Relaxed structures: Na2S

Biaxial strain was applied to Na2S in the (001) plane. Positive strain is tensile. The atoms and the rest of the lattice relaxed, so that the only stress is the imposed one.

Na2S (Fm-3m), -1.6% biaxial strain in the (001) plane, relaxed in PBE (GPAW):
{"group": "I4/mmm", "cell": {"a": 4.565, "c": 6.624}, "sites": [["Na", "4d", 0, 0.5, 0.25], ["S", "2a", 0, 0, 0]]}

Na2S (Fm-3m), -0.8% biaxial strain in the (001) plane, relaxed in PBE (GPAW):
{"group": "I4/mmm", "cell": {"a": 4.602, "c": 6.592}, "sites": [["Na", "4d", 0, 0.5, 0.25], ["S", "2a", 0, 0, 0]]}

Na2S (Fm-3m), +0.8% biaxial strain in the (001) plane, relaxed in PBE (GPAW):
{"group": "I4/mmm", "cell": {"a": 4.676, "c": 6.531}, "sites": [["Na", "4d", 0, 0.5, 0.25], ["S", "2a", 0, 0, 0]]}

Na2S (Fm-3m), +1.6% biaxial strain in the (001) plane, relaxed in PBE (GPAW):
{"group": "I4/mmm", "cell": {"a": 4.713, "c": 6.503}, "sites": [["Na", "4d", 0, 0.5, 0.25], ["S", "2a", 0, 0, 0]]}

Na2S (Fm-3m), +1.6% biaxial strain in the (001) plane, other dimensions held, relaxed in PBE (GPAW):
{"group": "I4/mmm", "cell": {"a": 4.713, "c": 6.561}, "sites": [["Na", "4d", 0, 0.5, 0.25], ["S", "2a", 0, 0, 0]]}
